Crystal record: Eu3GaAl2Si3 (P63/mmc)

The starting structure is that of CaAlSi (P63/mmc), with Ca replaced by Eu, and the Al on one of its sites replaced by Ga.

Method
VASP relaxed the atoms and the lattice in PBE+U, with PBE PAW potentials (Al, Si, Ga_d, Eu), a 520 eV cutoff, Gaussian smearing of 0.1 eV, U = 6 eV on Eu f and 7×7×1 k-points along the computed cell's own vectors. The spins are collinear and spin–orbit coupling is left out, so no moment has an orbital part. An atom's moment is the part within a sphere round it, so the atoms' moments needn't add up to the cell's. In a test, a search of spin orders like the one below ended with antiparallel spins for three in four known antiferromagnets, and with parallel ones for seven in eight ferromagnets.

Computing times, on virtual CPUs of a shared server
Method | k-points | Work | Runs | Total CPU time
PBE+U (VASP) | 7×7×1 | 1 cell of 18 atoms, relaxed | 6 | 12 h
A total includes any relaxation, mostly from another method's geometry, and further runs for band edges, spin states, other properties or references, whose cells and meshes can differ.

The PBE+U formation energy is against the pure elements, each relaxed by the same method, and has no fitted corrections. In a test on known compounds, such values lay typically 0.05 eV per atom from measured enthalpies, and over 0.18 in one case of ten. It doesn't show whether the crystal is stable against other compounds.

Structure
The crystal is hexagonal (P63/mmc). Its 18-atom cell in JSON:
{"lattice_angstrom": [[4.2308, 0.0, 0.0], [-2.1154, 3.664, 0.0], [0.0, 0.0, 27.4804]], "species": ["Al", "Al", "Al", "Al", "Si", "Si", "Si", "Si", "Si", "Si", "Ga", "Ga", "Eu", "Eu", "Eu", "Eu", "Eu", "Eu"], "fractional": [[0.6667, 0.3333, 0.9139], [0.6667, 0.3333, 0.5861], [0.3333, 0.6667, 0.4139], [0.3333, 0.6667, 0.0861], [0.6667, 0.3333, 0.0815], [0.6667, 0.3333, 0.4185], [0.6667, 0.3333, 0.25], [0.3333, 0.6667, 0.75], [0.3333, 0.6667, 0.5815], [0.3333, 0.6667, 0.9185], [0.6667, 0.3333, 0.75], [0.3333, 0.6667, 0.25], [0.0, 0.0, 0.8325], [0.0, 0.0, 0.3325], [0.0, 0.0, 0.6675], [0.0, 0.0, 0.5], [0.0, 0.0, 0.1675], [0.0, 0.0, 0.0]]}

Spin moments in μB, in the same order of atoms:
PBE+U: 0.00 0.00 0.00 0.00 −0.02 −0.02 −0.02 −0.02 −0.02 −0.02 0.00 0.00 6.73 6.73 6.73 6.73 6.73 6.73

Results
Net spin moment of the 18-atom cell: PBE+U gives 43.09 μB
Formation energy: PBE+U gives −0.459 eV/atom
Volume: PBE+U gives 23.67 Å³ per atom

In PBE+U the state given has parallel spins, and no gap or one of under 0.1 eV. Its spins started with sizes of 7 μB on Eu. The crystal was first relaxed from a start with parallel spins, and two other patterns of signs were then tried at that geometry. The first state is the one given. The nearest other had antiparallel spins that don't cancel, with a net moment of 28.75 μB for this cell, and lay within 1 meV per atom of Eu of it, above or below. So small a difference leaves the true order open. The relaxation kept the symmetry of the atoms and their starting spins. Any distortions of under 0.02 Å were then averaged out.